Relaxed structures: Zr3Ni4Si2

One point defect at a time was put into Zr3Ni4Si2: Ni vacancy (12-fold site); Zr vacancy; Ni-on-Zr antisite. The perfect cell has 27 atoms. Its lattice was held, and the atoms relaxed.

Zr3Ni4Si2 (P31m), relaxed in r2SCAN:
{"group": "P31m", "cell": {"a": 6.327, "c": 3.824}, "sites": [["Ni", "1a", 0, 0, 0.0001], ["Ni", "3c", 0, 0.2447, 0.4998], ["Si", "2b", "1/3", "2/3", 0.5002], ["Zr", "3c", 0, 0.6073, 0.0001]]}

Zr3Ni4Si2 (P31m), relaxed in PBEsol:
{"group": "P31m", "cell": {"a": 6.29, "c": 3.798}, "sites": [["Ni", "1a", 0, 0, 0.0001], ["Ni", "3c", 0, 0.2443, 0.4999], ["Si", "2b", "1/3", "2/3", 0.5001], ["Zr", "3c", 0, 0.6065, 0]]}

A neutral Ni vacancy (12-fold site) in Zr3Ni4Si2 (P31m), 27-atom cell, relaxed in r2SCAN:
26
Lattice="3.1633 -5.479 -3.8243 -6.3265 0 -3.8243 3.1633 5.479 -3.8243" pbc="T T T"
Ni 0.75 -1.336 -9.589
Ni -1.53 0 -9.606
Ni 0.75 1.336 -9.589
Zr -1.246 -2.118 -7.675
Zr 2.504 0 -7.689
Zr -1.246 2.118 -7.675
Ni 0.029 0 -7.649
Si -0.075 -3.58 -5.723
Si -3.14 -1.829 -5.734
Si 3.162 -1.816 -5.747
Ni 0.769 -1.322 -5.709
Ni -1.526 0 -5.696
Ni 0.769 1.322 -5.709
Si -3.14 1.829 -5.734
Si 3.162 1.816 -5.747
Si -0.075 3.58 -5.723
Zr 1.927 -3.323 -3.84
Zr -1.267 -2.132 -3.774
Zr -3.851 0 -3.805
Zr 2.48 0 -3.808
Zr -1.267 2.132 -3.774
Zr 1.927 3.323 -3.84
Ni 0.006 0 -3.738
Ni 0.833 -1.384 -1.917
Ni 0.833 1.384 -1.917
Ni 0.01 0 -0.091

A neutral Ni vacancy (12-fold site) in Zr3Ni4Si2 (P31m), 27-atom cell, relaxed in PBEsol:
26
Lattice="3.1451 -5.4475 -3.798 -6.2902 0 -3.798 3.1451 5.4475 -3.798" pbc="T T T"
Ni 0.747 -1.323 -9.531
Ni -1.519 0 -9.536
Ni 0.747 1.323 -9.531
Zr -1.237 -2.108 -7.625
Ni 0.034 0 -7.595
Zr 2.501 0 -7.639
Zr -1.237 2.108 -7.625
Si -0.07 -3.565 -5.686
Si -3.118 -1.82 -5.696
Si 3.144 -1.799 -5.706
Ni 0.761 -1.311 -5.663
Ni -1.515 0 -5.659
Ni 0.761 1.311 -5.663
Si -3.118 1.82 -5.696
Si 3.144 1.799 -5.706
Si -0.07 3.565 -5.686
Zr 1.912 -3.299 -3.812
Zr -3.821 0 -3.779
Zr 2.464 0 -3.779
Zr 1.912 3.299 -3.812
Zr -1.262 -2.132 -3.749
Ni -0.014 0 -3.7
Zr -1.262 2.132 -3.749
Ni 0.828 -1.376 -1.903
Ni 0.828 1.376 -1.903
Ni -0.004 0 -0.101

A neutral Zr vacancy in Zr3Ni4Si2 (P31m), 27-atom cell, relaxed in r2SCAN:
26
Lattice="3.1633 -5.479 -3.8243 -6.3265 0 -3.8243 3.1633 5.479 -3.8243" pbc="T T T"
Ni -1.509 0 -9.567
Ni 0.728 -1.345 -9.476
Ni 0.728 1.345 -9.476
Zr -1.289 -2.234 -7.609
Ni -0.05 0 -7.597
Zr 2.437 0 -7.592
Zr -1.289 2.234 -7.609
Si -0.025 -3.797 -5.799
Ni -1.562 0 -5.753
Si -0.025 3.797 -5.799
Si 3.168 -1.862 -5.749
Si -3.244 -1.696 -5.67
Ni 0.763 -1.367 -5.718
Ni 0.763 1.367 -5.718
Si -3.244 1.696 -5.67
Si 3.168 1.862 -5.749
Zr -1.258 -2.159 -3.865
Ni -0.017 0 -3.867
Zr 2.491 0 -3.898
Zr -1.258 2.159 -3.865
Zr 1.963 -3.436 -3.832
Ni -5.917 0 -3.819
Zr 1.963 3.436 -3.832
Ni 0.75 -1.336 -2.003
Ni 0.75 1.336 -2.003
Ni -1.473 0 -1.873

A neutral Zr vacancy in Zr3Ni4Si2 (P31m), 27-atom cell, relaxed in PBEsol:
26
Lattice="3.1451 -5.4475 -3.798 -6.2902 0 -3.798 3.1451 5.4475 -3.798" pbc="T T T"
Ni -1.495 0 -9.505
Ni 0.719 -1.347 -9.403
Ni 0.719 1.347 -9.403
Zr -1.289 -2.216 -7.55
Ni -0.049 0 -7.545
Zr 2.431 0 -7.539
Zr -1.289 2.216 -7.55
Si -0.026 -3.792 -5.775
Si -0.026 3.792 -5.775
Si 3.152 -1.849 -5.71
Ni 0.755 -1.366 -5.682
Ni -1.551 0 -5.71
Ni 0.755 1.366 -5.682
Si 3.152 1.849 -5.71
Si -3.234 -1.675 -5.615
Si -3.234 1.675 -5.615
Zr 2.475 0 -3.872
Zr 1.954 -3.416 -3.807
Zr -1.246 -2.16 -3.843
Ni -5.867 0 -3.791
Ni -0.02 0 -3.844
Zr -1.246 2.16 -3.843
Zr 1.954 3.416 -3.807
Ni 0.742 -1.331 -1.995
Ni 0.742 1.331 -1.995
Ni -1.455 0 -1.86

A neutral Ni-on-Zr antisite in Zr3Ni4Si2 (P31m), 27-atom cell, relaxed in r2SCAN:
27
Lattice="3.1633 -5.479 -3.8243 -6.3265 0 -3.8243 3.1633 5.479 -3.8243" pbc="T T T"
Ni -1.541 0 -9.564
Ni 0.7 -1.378 -9.466
Ni 0.7 1.378 -9.466
Zr -1.295 -2.246 -7.615
Ni -0.083 0 -7.595
Zr 2.405 0 -7.561
Zr -1.295 2.246 -7.615
Si -0.036 -3.828 -5.791
Si -0.036 3.828 -5.791
Si 3.158 -1.874 -5.743
Si -3.244 -1.673 -5.691
Ni 0.742 -1.419 -5.738
Ni -1.576 0 -5.747
Ni 0.742 1.419 -5.738
Si -3.244 1.673 -5.691
Si 3.158 1.874 -5.743
Zr -1.25 -2.151 -3.871
Ni -0.016 0 -3.873
Zr 2.464 0 -3.929
Zr -1.25 2.151 -3.871
Zr 1.944 -3.43 -3.822
Ni -5.979 0 -3.808
Ni -3.454 0 -3.817
Zr 1.944 3.43 -3.822
Ni 0.75 -1.334 -1.989
Ni 0.75 1.334 -1.989
Ni -1.486 0 -1.892

A neutral Ni-on-Zr antisite in Zr3Ni4Si2 (P31m), 27-atom cell, relaxed in PBEsol:
27
Lattice="3.1451 -5.4475 -3.798 -6.2902 0 -3.798 3.1451 5.4475 -3.798" pbc="T T T"
Ni -1.526 0 -9.505
Ni 0.697 -1.374 -9.399
Ni 0.697 1.374 -9.399
Zr -1.29 -2.235 -7.562
Zr -1.29 2.235 -7.562
Ni -0.081 0 -7.546
Zr 2.398 0 -7.511
Si -0.035 -3.805 -5.752
Si -0.035 3.805 -5.752
Si 3.141 -1.861 -5.704
Ni 0.736 -1.407 -5.698
Ni -1.562 0 -5.708
Ni 0.736 1.407 -5.698
Si 3.141 1.861 -5.704
Si -3.224 -1.664 -5.649
Si -3.224 1.664 -5.649
Zr 2.454 0 -3.901
Zr 1.933 -3.403 -3.796
Zr -1.245 -2.145 -3.843
Ni -5.949 0 -3.781
Ni -3.447 0 -3.794
Ni -0.019 0 -3.845
Zr -1.245 2.145 -3.843
Zr 1.933 3.403 -3.796
Ni 0.745 -1.326 -1.977
Ni 0.745 1.326 -1.977
Ni -1.472 0 -1.871
